Crystal record: IrCuAl4 (Cmmm)

This crystal was derived from PtCuAl4 (Cmmm; itself made from Al2Cu by substitution) by replacing Pt by Ir.

Structure relaxed by PBEsol in the program GPAW. Relaxed separately: the machine-learned potential PET-OMat-S.

Computing times, on virtual CPUs of a shared server
Method | k-points | One run
PBEsol (GPAW) | 8×8×9 | 3 min on 2 CPUs
r2SCAN (VASP) | 8×8×9 | not given
PET-OMat-S | n/a | under 1 s on 1 CPU
One run is the wall time to compute the 6-atom cell from scratch, at fixed geometry with those k-points, plus any analysis of its bands, orbitals and charges, which differs between methods.

A machine-learned potential finds that this structure, once disturbed, distorts and gains at least 22 meV per atom. The density of states is a broadened average over interpolated bands, and can be 20% or more from the value at the Fermi level itself.

Formation energy (eV/atom): PBEsol gives −0.325, PET-OMat-S gives −0.353
Volume per atom (Å³): PBEsol gives 16.55, PET-OMat-S gives 16.84
Density of states at E_F (states/eV per atom): PBEsol gives 0.37

It has no band gap in PBEsol, and the states at the Fermi level are mainly Ir d and Al p.

At 0 K, PET-OMat-S finds it unstable, with imaginary vibration at the zone centre (down to 147i cm⁻¹).

The crystal is orthorhombic (Cmmm). Its primitive cell in extended XYZ format, in Å:
6
Lattice="2.7165 -4.2591 0 2.7165 4.2591 0 0 0 4.2904" pbc="T T T"
Al 1.368 0 2.145
Al 1.358 2.13 0
Al 4.065 0 2.145
Al 1.358 -2.13 0
Cu 2.716 0 0
Ir 0 0 0